Relaxed structures: MoSSe

One point defect at a time was put into MoSSe: Se-on-S antisite; Se-on-Mo antisite (next to 6 Se). The perfect cell has 24 atoms. Its lattice was held, and the atoms relaxed.

A neutral Se-on-S antisite in MoSSe (P-6m2), 24-atom cell, relaxed in PBE+D3(BJ) (GPAW):
{"group": "P3m1", "cell": {"a": 6.419, "c": 12.382}, "sites": [["Mo", "1b", "1/3", "2/3", 0.9994], ["Mo", "1c", "2/3", "1/3", 0.5019], ["Mo", "3d", 0.1652, 0.3304, 0.5021], ["Mo", "3d", 0.3337, 0.1668, 0.999], ["S", "1b", "1/3", "2/3", 0.6249], ["S", "3d", 0.3332, 0.1666, 0.3771], ["S", "3d", 0.3339, 0.167, 0.6272], ["Se", "1b", "1/3", "2/3", 0.3645], ["Se", "1c", "2/3", "1/3", 0.1365], ["Se", "1c", "2/3", "1/3", 0.8619], ["Se", "3d", 0.1662, 0.3324, 0.1361], ["Se", "3d", 0.1668, 0.3336, 0.8621]]}

A neutral Se-on-Mo antisite (next to 6 Se) in MoSSe (P-6m2), 24-atom cell, relaxed in PBE+D3(BJ) (GPAW):
24
Lattice="6.4185 0 0 -3.2093 5.5586 0 0 0 12.3817" pbc="T T T"
Mo 4.646 1.011 0.015
Se 2.067 1.21 0.015
Mo 3.19 3.536 0.015
Mo -0.101 3.663 0.015
Se -0.118 1.824 1.723
Se -1.7 4.564 1.725
Se 1.539 4.606 1.654
Se 3.435 1.995 2.063
S 1.576 0.923 4.661
S 4.787 0.909 4.667
S -0.04 3.696 4.651
S 3.169 3.711 4.667
Mo -0.032 1.847 6.206
Mo 3.181 1.85 6.206
Mo -1.637 4.628 6.206
Mo 1.561 4.62 6.206
S 4.787 0.909 7.744
S 3.169 3.711 7.744
S 1.576 0.923 7.751
S -0.04 3.696 7.76
Se 3.435 1.995 10.348
Se -0.118 1.824 10.689
Se -1.7 4.564 10.687
Se 1.539 4.606 10.758
